Computed properties of Nb4MoN5 (R-3m)

Nb4MoN5 was modelled from Nb4CrN5 (R-3m; itself made from NbN by substitution) by replacing Cr by Mo.

PBEsol: plane-wave DFT, gave the structure
MACE-MPA-0: machine-learned potential, relaxed for itself
r2SCAN: meta-GGA DFT, relaxed for itself

Computing times, on virtual CPUs of a shared Intel Xeon (Granite Rapids) server
Method | k-points | One run
PBEsol | 11×11×11 | 96 s on 1 CPU
r2SCAN | 11×11×11 | 1.7 min on 1 CPU
MACE-MPA-0 | n/a | under 1 s on 1 CPU
One run is the wall time to compute the 10-atom cell from scratch, at fixed geometry with those k-points, plus any analysis of its bands, orbitals and charges, which differs between methods.

A machine-learned potential finds that this structure, once disturbed, distorts and gains at least 95 meV per atom. The density of states is a broadened average over interpolated bands, and can be 20% or more from the value at the Fermi level itself.

data_Nb4MoN5
_symmetry_space_group_name_H-M 'R-3m'
_symmetry_Int_Tables_number 166
_cell_length_a 3.098
_cell_length_b 3.098
_cell_length_c 37.468
_cell_angle_alpha 90
_cell_angle_beta 90
_cell_angle_gamma 120
loop_
_atom_site_label
_atom_site_fract_x
_atom_site_fract_y
_atom_site_fract_z
N1 0 0 0.4011
N2 0 0 0.1992
N3 0 0 0
Mo1 0 0 0.5
Nb1 0 0 0.1007
Nb2 0 0 0.2991

Property | PBEsol | MACE-MPA-0 | r2SCAN
Formation energy (eV/atom) | −0.975 | −0.757 | −0.908
Volume per atom (Å³) | 10.38 | 10.98 | 10.61
Density of states at E_F (states/eV per atom) | 0.49 | n/a | 0.49
Highest phonon at Γ (cm⁻¹) | 560 | 476 | n/a

It has no band gap in PBEsol, and the states at the Fermi level are mainly Nb d and Mo d. With 15×15×15 k-points in place of 11×11×11, PBEsol gives a density of states at E_F of 0.53 states/eV per atom.

At 0 K, PBEsol finds no imaginary vibration at the zone centre, though MACE-MPA-0 finds it unstable, with imaginary vibration at the zone centre (down to 53i cm⁻¹).